HfTi2Mo9 (Immm)

This crystal was built from TiMo3 (Immm) by replacing 33.3% of the Ti by Hf in an ordered pattern.

How was it computed?
The DFT code relaxed the cell in r2SCAN, with the DFT code's soft PAW datasets, plane waves to 500 eV, Gaussian smearing of 0.1 eV. A copy was also relaxed with the hybrid HSE06 and PBEsol.

Computing times, on virtual CPUs of a shared AMD EPYC server
Method | k-points | One run
r2SCAN | 9×9×9 | 3.1 min on 2 CPUs
PBEsol | 9×9×9 | 2.4 min on 1 CPU
r2SCAN+SOC | 9×9×9 | 2 min on 8 CPUs
HSE06 | 9×9×9 | 1.7 min on 16 CPUs
One run is the wall time to compute the 12-atom cell from scratch, at fixed geometry with those k-points, plus any analysis of its bands, orbitals and charges, which differs between methods.

HSE06 tends to make a metal's bands too wide and its moments too large, so a GGA is often nearer to measurement. The density of states is a broadened average over interpolated bands, and can be 20% or more from the value at the Fermi level itself.

Where are the atoms?
data_HfTi2Mo9
_symmetry_space_group_name_H-M 'Immm'
_symmetry_Int_Tables_number 71
_cell_length_a 4.456
_cell_length_b 9.026
_cell_length_c 9.547
_cell_angle_alpha 90
_cell_angle_beta 90
_cell_angle_gamma 90
loop_
_atom_site_label
_atom_site_fract_x
_atom_site_fract_y
_atom_site_fract_z
Hf1 0 0 0
Ti1 0 0 0.3352
Mo1 0.5 0 0.171
Mo2 0 0.5 0
Mo3 0.5 0.245 0
Mo4 0 0.2599 0.1678

What does the calculation predict?
Property | Method and value
Formation energy (eV/atom) | r2SCAN gives −0.107, HSE06 gives −0.080, PBEsol gives −0.117
Volume per atom (Å³) | r2SCAN gives 16.00, HSE06 gives 15.82, PBEsol gives 15.64
Bulk modulus (GPa) | r2SCAN gives 222, PBEsol gives 229
Density of states within 0.4 eV of E_F (states/eV per atom) | r2SCAN gives 0.66, HSE06 gives 0.51, PBEsol gives 0.69
Shear modulus (GPa) | r2SCAN gives 85, PBEsol gives 90
Debye temperature from elasticity (K) | r2SCAN gives 390, PBEsol gives 399

It has no band gap in r2SCAN. It has none in HSE06 either.

What is known of its stability?
At 0 K, PBEsol finds no imaginary vibration at the zone centre. Its r2SCAN energy of mixing from TiMo3 and HfMo3 in the Immm structure is +5 meV/atom.